Crystal record: MnCo2NiB4 (Pm)

This crystal was modelled from FeCo2NiB4 (Pm; itself made from FeB by substitution) by replacing Fe by Mn.

We optimised the atoms and lattice with plane-wave PBEsol in VASP, keeping the symmetry. We then ran r2SCAN (VASP) on the result. For comparison we relaxed it with the machine-learned potential MACE-MPA-0.

Computing times, on virtual CPUs of a shared Intel Xeon server
Method | k-points | One run
PBEsol (VASP) | 10×12×7 | 2.7 min on 8 CPUs
r2SCAN (VASP) | 10×12×7 | 13 min on 8 CPUs
MACE-MPA-0 | n/a | under 1 s on 1 CPU
One run is the wall time to compute the 8-atom cell from scratch, at fixed geometry with those k-points, plus any analysis of its bands, orbitals and charges, which differs between methods.

The formation energy's elemental references include antiferromagnetic fcc Mn. The density of states is a broadened average over interpolated bands, and can be 20% or more from the value at the Fermi level itself. Bulk MnCo2NiB4 was computed with parallel spins. At its relaxed geometry under PBEsol, one antiparallel start ends about 30 meV per magnetic atom higher, and no other order was tried.

Property | PBEsol | MACE-MPA-0 | r2SCAN
Formation energy (eV/atom) | −0.448 | −0.340 | n/a
Spin moment per atom (μB) | 0.11 | n/a | 0.14
Volume per atom (Å³) | 7.69 | 7.89 | n/a
Bulk modulus (GPa) | n/a | 238 | n/a
Density of states at E_F (states/eV per atom) | 0.43 | n/a | 0.30

It has no band gap in PBEsol, and the states at the Fermi level are mainly Co d and Mn d.

At 0 K, MACE-MPA-0 finds no imaginary vibration in a supercell of 64 atoms.

The crystal is monoclinic (Pm). Its primitive cell in POSCAR format:
MnCo2NiB4
1.0
3.9336 0 -0.0371
0 3.0163 0
-0.0503 0 5.1839
B Mn Co Ni
4 1 2 1
Direct
0.8767 0.5 0.0343
0.1283 0 0.97
0.3786 0 0.4625
0.6198 0.5 0.535
0.8701 0 0.3199
0.3756 0.5 0.1776
0.6272 0 0.825
0.1238 0.5 0.6758